Relaxed structures: Zn3InGaO6

Hydrostatic pressure was applied to Zn3InGaO6. The atoms and the lattice relaxed at each pressure.

Zn3InGaO6 (R3m), at 3 GPa, relaxed in PBEsol (VASP):
{"group": "R3m", "cell": {"a": 3.274, "c": 41.219}, "sites": [["Ga", "3a", 0, 0, 0.8631], ["In", "3a", 0, 0, 0.9988], ["O", "3a", 0, 0, 0.0866], ["O", "3a", 0, 0, 0.1962], ["O", "3a", 0, 0, 0.3058], ["O", "3a", 0, 0, 0.6916], ["O", "3a", 0, 0, 0.8153], ["O", "3a", 0, 0, 0.9106], ["Zn", "3a", 0, 0, 0.1342], ["Zn", "3a", 0, 0, 0.2587], ["Zn", "3a", 0, 0, 0.739]]}

Zn3InGaO6 (R3m), at 6 GPa, relaxed in PBEsol (VASP):
{"group": "R3m", "cell": {"a": 3.256, "c": 40.99}, "sites": [["Ga", "3a", 0, 0, 0.8631], ["In", "3a", 0, 0, 0.9989], ["O", "3a", 0, 0, 0.0866], ["O", "3a", 0, 0, 0.1961], ["O", "3a", 0, 0, 0.3058], ["O", "3a", 0, 0, 0.6917], ["O", "3a", 0, 0, 0.8152], ["O", "3a", 0, 0, 0.9107], ["Zn", "3a", 0, 0, 0.1341], ["Zn", "3a", 0, 0, 0.2587], ["Zn", "3a", 0, 0, 0.739]]}

Zn3InGaO6 (R3m), at 12 GPa, relaxed in PBEsol (VASP):
{"group": "R3m", "cell": {"a": 3.223, "c": 40.576}, "sites": [["Ga", "3a", 0, 0, 0.137], ["In", "3a", 0, 0, 0.001], ["O", "3a", 0, 0, 0.0893], ["O", "3a", 0, 0, 0.1849], ["O", "3a", 0, 0, 0.3081], ["O", "3a", 0, 0, 0.6943], ["O", "3a", 0, 0, 0.8039], ["O", "3a", 0, 0, 0.9135], ["Zn", "3a", 0, 0, 0.2608], ["Zn", "3a", 0, 0, 0.7413], ["Zn", "3a", 0, 0, 0.866]]}
